Relaxed structures: BaCaLa

One point defect at a time was put into BaCaLa: La vacancy; Ca-on-La antisite. The perfect cell has 24 atoms. Its lattice was held, and the atoms relaxed.

BaCaLa (P4/nmm), relaxed in r2SCAN:
{"group": "P4/nmm", "origin": 2, "cell": {"a": 4.029, "c": 17.71}, "sites": [["Ba", "2c", 0.25, 0.25, 0.1038], ["Ca", "2c", 0.25, 0.25, 0.7146], ["La", "2c", 0.25, 0.25, 0.437]]}

BaCaLa (P4/nmm), relaxed in r2SCAN+SOC:
{"group": "P4/nmm", "origin": 2, "cell": {"a": 4.03, "c": 17.703}, "sites": [["Ba", "2c", 0.25, 0.25, 0.8962], ["Ca", "2c", 0.25, 0.25, 0.2852], ["La", "2c", 0.25, 0.25, 0.5632]]}

A neutral La vacancy in BaCaLa (P4/nmm), 24-atom cell, relaxed in r2SCAN:
{"group": "I4mm", "cell": {"a": 8.057, "c": 35.419}, "sites": [["Ba", "2a", 0, 0, 0.0534], ["Ba", "2a", 0, 0, 0.5558], ["Ba", "4b", 0, 0.5, 0.059], ["Ba", "8c", 0.2488, 0.2488, 0.9451], ["Ca", "2a", 0, 0, 0.3541], ["Ca", "2a", 0, 0, 0.8417], ["Ca", "4b", 0, 0.5, 0.3446], ["Ca", "8c", 0.2449, 0.2449, 0.1549], ["La", "2a", 0, 0, 0.7295], ["La", "4b", 0, 0.5, 0.2294], ["La", "8c", 0.219, 0.219, 0.2704]]}

A neutral La vacancy in BaCaLa (P4/nmm), 24-atom cell, relaxed in PBEsol:
{"group": "I4mm", "cell": {"a": 7.78, "c": 34.466}, "sites": [["Ba", "2a", 0, 0, 0.0521], ["Ba", "2a", 0, 0, 0.554], ["Ba", "4b", 0, 0.5, 0.057], ["Ba", "8c", 0.2487, 0.2487, 0.9469], ["Ca", "2a", 0, 0, 0.356], ["Ca", "2a", 0, 0, 0.8439], ["Ca", "4b", 0, 0.5, 0.3475], ["Ca", "8c", 0.2462, 0.2462, 0.1525], ["La", "2a", 0, 0, 0.7285], ["La", "4b", 0, 0.5, 0.228], ["La", "8c", 0.2195, 0.2195, 0.2713]]}

A neutral La vacancy in BaCaLa (P4/nmm), 24-atom cell, relaxed in r2SCAN+SOC:
{"group": "I4mm", "cell": {"a": 8.061, "c": 35.406}, "sites": [["Ba", "2a", 0, 0, 0.0533], ["Ba", "2a", 0, 0, 0.5558], ["Ba", "4b", 0, 0.5, 0.059], ["Ba", "8c", 0.2488, 0.2488, 0.9451], ["Ca", "2a", 0, 0, 0.3541], ["Ca", "2a", 0, 0, 0.8417], ["Ca", "4b", 0, 0.5, 0.3446], ["Ca", "8c", 0.2449, 0.2449, 0.1549], ["La", "2a", 0, 0, 0.7295], ["La", "4b", 0, 0.5, 0.2294], ["La", "8c", 0.2189, 0.2189, 0.2705]]}

A neutral Ca-on-La antisite in BaCaLa (P4/nmm), 24-atom cell, relaxed in r2SCAN:
{"group": "I4mm", "cell": {"a": 8.057, "c": 35.419}, "sites": [["Ba", "2a", 0, 0, 0.0517], ["Ba", "2a", 0, 0, 0.5517], ["Ba", "4b", 0, 0.5, 0.0517], ["Ba", "8c", 0.2493, 0.2493, 0.4477], ["Ca", "2a", 0, 0, 0.2162], ["Ca", "2a", 0, 0, 0.3559], ["Ca", "2a", 0, 0, 0.8598], ["Ca", "4b", 0, 0.5, 0.3567], ["Ca", "8c", 0.25, 0.25, 0.1423], ["La", "2a", 0, 0, 0.7171], ["La", "4b", 0, 0.5, 0.22], ["La", "8c", 0.2396, 0.2396, 0.7827]]}

A neutral Ca-on-La antisite in BaCaLa (P4/nmm), 24-atom cell, relaxed in PBEsol:
{"group": "I4mm", "cell": {"a": 7.78, "c": 34.466}, "sites": [["Ba", "2a", 0, 0, 0.05], ["Ba", "2a", 0, 0, 0.5495], ["Ba", "4b", 0, 0.5, 0.0494], ["Ba", "8c", 0.2495, 0.2495, 0.45], ["Ca", "2a", 0, 0, 0.2153], ["Ca", "2a", 0, 0, 0.3587], ["Ca", "2a", 0, 0, 0.8618], ["Ca", "4b", 0, 0.5, 0.3592], ["Ca", "8c", 0.2493, 0.2493, 0.6398], ["La", "2a", 0, 0, 0.7159], ["La", "4b", 0, 0.5, 0.2191], ["La", "8c", 0.24, 0.24, 0.7836]]}

A neutral Ca-on-La antisite in BaCaLa (P4/nmm), 24-atom cell, relaxed in r2SCAN+SOC:
{"group": "I4mm", "cell": {"a": 8.061, "c": 35.406}, "sites": [["Ba", "2a", 0, 0, 0.0516], ["Ba", "2a", 0, 0, 0.5516], ["Ba", "4b", 0, 0.5, 0.0517], ["Ba", "8c", 0.2493, 0.2493, 0.4477], ["Ca", "2a", 0, 0, 0.2162], ["Ca", "2a", 0, 0, 0.3561], ["Ca", "2a", 0, 0, 0.8598], ["Ca", "4b", 0, 0.5, 0.3568], ["Ca", "8c", 0.25, 0.25, 0.1423], ["La", "2a", 0, 0, 0.717], ["La", "4b", 0, 0.5, 0.2199], ["La", "8c", 0.2399, 0.2399, 0.7828]]}
